In3PAs2 (P63mc)

This crystal was built from Ga3PAs2 (P63mc; itself made from GaAs by substitution) by replacing Ga by In.

The geometry is from PBEsol (VASP, 450 eV cutoff) under symmetry constraints. Single-point runs followed with LAK (VASP). Values from the machine-learned potential PET-OMat-S+D3(BJ) follow a separate relaxation.

Computing times, on virtual CPUs of a shared server
Method | k-points | One run
PBEsol (VASP) | 7×7×1 | 3.3 min on 1 CPU
LAK (VASP) | 7×7×1 | 17 min on 2 CPUs
PET-OMat-S+D3(BJ) | n/a | under 1 s on 1 CPU
One run is the wall time to compute the 12-atom cell from scratch, at fixed geometry with those k-points, plus any analysis of its bands, orbitals and charges, which differs between methods.

The formation energy's elemental references include orthorhombic P.

Property | Method and value
Band gap (eV) | PBEsol gives 0.00, LAK gives 0.89
Formation energy (eV/atom) | PBEsol gives −0.182, PET-OMat-S+D3(BJ) gives −0.163
Volume per atom (Å³) | PBEsol gives 27.29, PET-OMat-S+D3(BJ) gives 27.56
Bulk modulus (GPa) | PET-OMat-S+D3(BJ) gives 56

It has no band gap in PBEsol.

At 0 K, PET-OMat-S+D3(BJ) finds no imaginary vibration in a supercell of 48 atoms.

The crystal is hexagonal (P63mc). Its primitive cell in extended XYZ format, in Å:
12
Lattice="2.1232 0 3.6775 -4.2464 0 0 0 -20.9705 0" pbc="T T T"
P 0 -6.12 2.452
P -2.123 -16.606 1.226
In -2.123 -6.924 1.226
In 0 -3.563 2.452
In -2.123 -14.048 1.226
In 0 -10.486 2.452
In -2.123 -0.001 1.226
In 0 -17.409 2.452
As -2.123 -2.639 1.226
As -2.123 -9.567 1.226
As 0 -13.124 2.452
As 0 -20.052 2.452